Relaxed structures: SiO2

In SiO2, every Si atom was replaced by C, Ge or Sn. Each began in the structure of SiO2, and the atoms and the lattice relaxed within its symmetry.

SiO2 (I-4), relaxed in r2SCAN+D3(BJ):
{"group": "I-4", "cell": {"a": 8.679, "c": 4.948}, "sites": [["O", "8g", 0.0048, 0.7973, 0.908], ["O", "8g", 0.2016, 0.7258, 0.2911], ["Si", "8g", 0.1748, 0.1772, 0.9798]]}

CO2 (I-4m2), relaxed in r2SCAN:
{"group": "I-4m2", "cell": {"a": 7.036, "c": 3.864}, "sites": [["C", "8g", 0.1741, 0.1741, 0], ["O", "8h", 0.1851, 0.3149, 0.25], ["O", "8i", 0, 0.1956, 0.8318]]}

CO2 (I-4m2), relaxed in PBEsol:
{"group": "I-4m2", "cell": {"a": 7.043, "c": 3.874}, "sites": [["C", "8g", 0.1741, 0.1741, 0], ["O", "8h", 0.1851, 0.3149, 0.25], ["O", "8i", 0, 0.1958, 0.8321]]}

CO2 (I-4m2), relaxed in r2SCAN+D3(BJ):
{"group": "I-4m2", "cell": {"a": 7.023, "c": 3.852}, "sites": [["C", "8g", 0.174, 0.174, 0], ["O", "8h", 0.1848, 0.3152, 0.25], ["O", "8i", 0, 0.1954, 0.8306]]}

GeO2 (I-4m2), relaxed in r2SCAN+D3(BJ):
{"group": "I-4m2", "cell": {"a": 8.971, "c": 5.0}, "sites": [["Ge", "8g", 0.1748, 0.1748, 0], ["O", "8h", 0.1916, 0.3084, 0.25], ["O", "8i", 0, 0.1956, 0.8502]]}

SnO2 (I-4), relaxed in r2SCAN:
{"group": "I-4", "cell": {"a": 9.848, "c": 5.774}, "sites": [["O", "8g", 0.0197, 0.7932, 0.8787], ["O", "8g", 0.172, 0.7357, 0.3494], ["Sn", "8g", 0.1721, 0.1849, 0.9464]]}
